Relaxed structures: Ca2Cu3ZnGe4

One point defect at a time was put into Ca2Cu3ZnGe4: Ca vacancy; Ca-on-Cu antisite (4-fold site); Ge vacancy (site 3 of 3). The perfect cell has 30 atoms. Its lattice was held, and the atoms relaxed.

Ca2Cu3ZnGe4 (P-4m2), relaxed in r2SCAN:
{"group": "P-4m2", "cell": {"a": 4.11, "c": 10.414}, "sites": [["Ca", "2g", 0, 0.5, 0.7518], ["Cu", "1a", 0, 0, 0], ["Cu", "2g", 0, 0.5, 0.3667], ["Ge", "1c", 0.5, 0.5, 0.5], ["Ge", "1d", 0, 0, 0.5], ["Ge", "2g", 0, 0.5, 0.1379], ["Zn", "1b", 0.5, 0.5, 0]]}

Ca2Cu3ZnGe4 (P-4m2), relaxed in PBEsol:
{"group": "P-4m2", "cell": {"a": 4.083, "c": 10.352}, "sites": [["Ca", "2g", 0, 0.5, 0.7522], ["Cu", "1a", 0, 0, 0], ["Cu", "2g", 0, 0.5, 0.3662], ["Ge", "1c", 0.5, 0.5, 0.5], ["Ge", "1d", 0, 0, 0.5], ["Ge", "2g", 0, 0.5, 0.138], ["Zn", "1b", 0.5, 0.5, 0]]}

Ca2Cu3ZnGe4 (P-4m2), relaxed in r2SCAN+D3(BJ):
{"group": "P-4m2", "cell": {"a": 4.077, "c": 10.362}, "sites": [["Ca", "2g", 0, 0.5, 0.7517], ["Cu", "1a", 0, 0, 0], ["Cu", "2g", 0, 0.5, 0.3662], ["Ge", "1c", 0.5, 0.5, 0.5], ["Ge", "1d", 0, 0, 0.5], ["Ge", "2g", 0, 0.5, 0.1381], ["Zn", "1b", 0.5, 0.5, 0]]}

A neutral Ca vacancy in Ca2Cu3ZnGe4 (P-4m2), 30-atom cell, relaxed in r2SCAN:
29
Lattice="4.1103 4.1103 0 -4.1103 8.2205 0 0 0 10.4143" pbc="T T T"
Zn 2.02 2.068 0.029
Zn -2.055 6.165 0.01
Zn 2.09 6.152 0.029
Cu 0 8.221 0.007
Ge -2.015 4.087 1.447
Ge -2.095 8.244 1.447
Ge 2.055 4.11 1.458
Ca 0.017 6.158 2.585
Ca -0.017 10.283 2.585
Cu -2.058 4.12 3.821
Cu 2.055 4.11 3.817
Cu -2.053 8.211 3.821
Ge -0.002 0.015 5.177
Ge 2.037 2.055 5.168
Ge 0.002 4.095 5.177
Ge -2.055 6.165 5.224
Ge 2.074 6.166 5.168
Ge 0 8.221 5.221
Cu 0 2.055 6.593
Cu 0.018 6.153 6.593
Cu -0.018 10.288 6.593
Ca -2.052 4.114 7.829
Ca 2.055 4.11 7.827
Ca -2.058 8.217 7.829
Ge 0 2.055 8.975
Ge 0.009 6.174 8.984
Ge -0.009 10.267 8.984
Cu 0.018 4.108 10.407
Cu 4.093 4.113 10.407

A neutral Ca vacancy in Ca2Cu3ZnGe4 (P-4m2), 30-atom cell, relaxed in PBEsol:
29
Lattice="4.0834 4.0834 0 -4.0834 8.1667 0 0 0 10.3521" pbc="T T T"
Zn 2.013 2.059 0.023
Zn -2.042 6.125 0.014
Zn 2.07 6.108 0.023
Cu 0 8.167 0.011
Ge -1.993 4.054 1.439
Ge -2.09 8.196 1.439
Ge 2.042 4.083 1.454
Ca 0.013 6.123 2.563
Ca -0.013 10.21 2.563
Cu -2.048 4.097 3.795
Cu 2.042 4.083 3.793
Cu -2.035 8.153 3.795
Ge 0 0.013 5.145
Ge 2.026 2.04 5.136
Ge 0 4.071 5.145
Ge 2.058 6.127 5.136
Ge -2.042 6.125 5.196
Ge 0 8.167 5.193
Cu 0 2.042 6.557
Cu 0.019 6.112 6.559
Cu -0.019 10.222 6.559
Ca -2.038 4.087 7.787
Ca 2.042 4.083 7.784
Ca -2.046 8.163 7.787
Ge 0 2.042 8.92
Ge 0.006 6.137 8.929
Ge -0.006 10.196 8.929
Cu 0.021 4.085 10.34
Cu 4.062 4.081 10.34

A neutral Ca vacancy in Ca2Cu3ZnGe4 (P-4m2), 30-atom cell, relaxed in r2SCAN+D3(BJ):
29
Lattice="4.077 4.077 0 -4.077 8.154 0 0 0 10.3616" pbc="T T T"
Zn 2.007 2.053 0.026
Zn -2.039 6.116 0.012
Zn 2.07 6.101 0.026
Cu 0 8.154 0.009
Ge -1.994 4.05 1.443
Ge -2.083 8.181 1.443
Ge 2.039 4.077 1.456
Ca 0.016 6.11 2.574
Ca -0.016 10.198 2.574
Cu -2.039 4.084 3.798
Cu 2.039 4.077 3.793
Cu -2.038 8.147 3.798
Ge 2.019 2.039 5.142
Ge 2.058 6.115 5.142
Ge -0.002 0.016 5.15
Ge 0.002 4.061 5.15
Ge -2.039 6.116 5.197
Ge 0 8.154 5.194
Cu 0 2.039 6.566
Cu 0.018 6.103 6.564
Cu -0.018 10.205 6.564
Ca -2.036 4.081 7.787
Ca 2.039 4.077 7.786
Ca -2.041 8.15 7.787
Ge 0 2.039 8.928
Ge 0.007 6.125 8.936
Ge -0.007 10.183 8.936
Cu 0.019 4.076 10.354
Cu 4.058 4.078 10.354

A neutral Ca-on-Cu antisite (4-fold site) in Ca2Cu3ZnGe4 (P-4m2), 30-atom cell, relaxed in r2SCAN:
{"group": "C222", "cell": {"a": 5.813, "b": 17.438, "c": 10.414}, "sites": [["Ca", "2a", 0, 0, 0], ["Ca", "4k", 0.25, 0.25, 0.7437], ["Ca", "8l", 0.2494, 0.0854, 0.264], ["Cu", "4g", 0, 0.3271, 0], ["Cu", "4k", 0.25, 0.25, 0.3685], ["Cu", "8l", 0.2492, 0.4165, 0.6292], ["Ge", "2c", 0, 0.5, 0.5], ["Ge", "2d", 0, 0, 0.5], ["Ge", "4h", 0, 0.1673, 0.5], ["Ge", "4h", 0, 0.3315, 0.5], ["Ge", "4k", 0.25, 0.25, 0.1421], ["Ge", "8l", 0.2212, 0.4071, 0.8535], ["Zn", "2b", 0, 0.5, 0], ["Zn", "4g", 0, 0.1697, 0]]}

A neutral Ca-on-Cu antisite (4-fold site) in Ca2Cu3ZnGe4 (P-4m2), 30-atom cell, relaxed in PBEsol:
{"group": "C222", "cell": {"a": 5.775, "b": 17.324, "c": 10.352}, "sites": [["Ca", "2a", 0, 0, 0], ["Ca", "4k", 0.25, 0.25, 0.7437], ["Ca", "8l", 0.2488, 0.0854, 0.2635], ["Cu", "4g", 0, 0.3265, 0], ["Cu", "4k", 0.25, 0.25, 0.3687], ["Cu", "8l", 0.2494, 0.4168, 0.6298], ["Ge", "2c", 0, 0.5, 0.5], ["Ge", "2d", 0, 0, 0.5], ["Ge", "4h", 0, 0.1671, 0.5], ["Ge", "4h", 0, 0.3319, 0.5], ["Ge", "4k", 0.25, 0.25, 0.1428], ["Ge", "8l", 0.2205, 0.407, 0.8537], ["Zn", "2b", 0, 0.5, 0], ["Zn", "4g", 0, 0.1695, 0]]}

A neutral Ca-on-Cu antisite (4-fold site) in Ca2Cu3ZnGe4 (P-4m2), 30-atom cell, relaxed in r2SCAN+D3(BJ):
{"group": "C222", "cell": {"a": 5.766, "b": 17.297, "c": 10.362}, "sites": [["Ca", "2a", 0, 0, 0], ["Ca", "4k", 0.25, 0.25, 0.7436], ["Ca", "8l", 0.2486, 0.0852, 0.2631], ["Cu", "4g", 0, 0.3271, 0], ["Cu", "4k", 0.25, 0.25, 0.3682], ["Cu", "8l", 0.2493, 0.4167, 0.6297], ["Ge", "2c", 0, 0.5, 0.5], ["Ge", "2d", 0, 0, 0.5], ["Ge", "4h", 0, 0.1672, 0.5], ["Ge", "4h", 0, 0.3318, 0.5], ["Ge", "4k", 0.25, 0.25, 0.1423], ["Ge", "8l", 0.2214, 0.4072, 0.8535], ["Zn", "2b", 0, 0.5, 0], ["Zn", "4g", 0, 0.1697, 0]]}

A neutral Ge vacancy (site 3 of 3) in Ca2Cu3ZnGe4 (P-4m2), 30-atom cell, relaxed in r2SCAN:
29
Lattice="4.1103 4.1103 0 -4.1103 8.2205 0 0 0 10.4143" pbc="T T T"
Cu 0.019 0.047 0.045
Cu -0.019 4.063 0.045
Zn -2.055 6.165 0.02
Cu 0 8.221 0.019
Ge 2.055 4.11 1.381
Ge 2.06 8.18 1.423
Ge -2.06 8.261 1.423
Ca -0.018 6.184 2.545
Ca 0.018 10.257 2.545
Ca 0 2.055 2.623
Cu 2.055 4.11 3.787
Cu -2.058 8.229 3.821
Cu 2.058 8.212 3.821
Ge 0.009 4.167 5.213
Ge -2.055 6.165 5.214
Ge 2 6.157 5.219
Ge 0 8.221 5.221
Ge -2 10.284 5.219
Ge -0.009 12.274 5.213
Cu 0 2.055 6.421
Cu -0.013 6.175 6.656
Cu 0.013 10.266 6.656
Ca 2.055 4.11 7.833
Ca -2.066 4.141 7.857
Ca -2.044 8.19 7.857
Ge 0.1 6.133 9.044
Ge -0.1 10.308 9.044
Zn 1.745 2.056 10.332
Zn 2.366 6.165 10.332

A neutral Ge vacancy (site 3 of 3) in Ca2Cu3ZnGe4 (P-4m2), 30-atom cell, relaxed in PBEsol:
29
Lattice="4.0834 4.0834 0 -4.0834 8.1667 0 0 0 10.3521" pbc="T T T"
Cu 0.022 0.028 0.033
Cu -0.022 4.055 0.033
Zn -2.042 6.125 0.015
Cu 0 8.167 0.016
Ge 2.042 4.083 1.355
Ge 2.042 8.112 1.407
Ge -2.042 8.221 1.407
Ca -0.024 6.145 2.53
Ca 0.024 10.188 2.53
Ca 0 2.042 2.6
Cu -2.031 4.067 3.791
Cu 2.042 4.083 3.757
Cu -2.052 8.183 3.791
Ge 0.009 4.105 5.195
Ge -2.042 6.125 5.177
Ge 2.022 6.117 5.2
Ge 0 8.167 5.185
Ge -2.022 10.216 5.2
Ge -0.009 12.228 5.195
Cu 0 2.042 6.521
Cu -0.005 6.13 6.612
Cu 0.005 10.203 6.612
Ca -2.052 4.125 7.812
Ca 2.042 4.083 7.792
Ca -2.032 8.125 7.812
Ge 0.117 6.106 8.997
Ge -0.117 10.228 8.997
Zn 1.661 2.044 10.221
Zn 2.422 6.123 10.221

A neutral Ge vacancy (site 3 of 3) in Ca2Cu3ZnGe4 (P-4m2), 30-atom cell, relaxed in r2SCAN+D3(BJ):
29
Lattice="4.077 4.077 0 -4.077 8.154 0 0 0 10.3616" pbc="T T T"
Cu 0.018 0.044 0.03
Cu -0.018 4.033 0.03
Zn -2.039 6.116 0.016
Cu 0 8.154 0.016
Ge 2.039 4.077 1.37
Ge 2.044 8.109 1.414
Ge -2.044 8.199 1.414
Ca -0.02 6.134 2.538
Ca 0.02 10.174 2.538
Ca 0 2.039 2.607
Cu -2.03 4.063 3.795
Cu 2.039 4.077 3.765
Cu -2.047 8.168 3.795
Ge 0.009 4.113 5.197
Ge -2.039 6.116 5.181
Ge 2.004 6.107 5.201
Ge 0 8.154 5.189
Ge -2.004 10.201 5.201
Ge -0.009 12.195 5.197
Cu 0 2.039 6.476
Cu -0.011 6.125 6.618
Cu 0.011 10.183 6.618
Ca -2.047 4.11 7.814
Ca 2.039 4.077 7.797
Ca -2.03 8.121 7.814
Ge 0.101 6.089 8.993
Ge -0.101 10.219 8.993
Zn 1.714 2.04 10.259
Zn 2.363 6.114 10.259
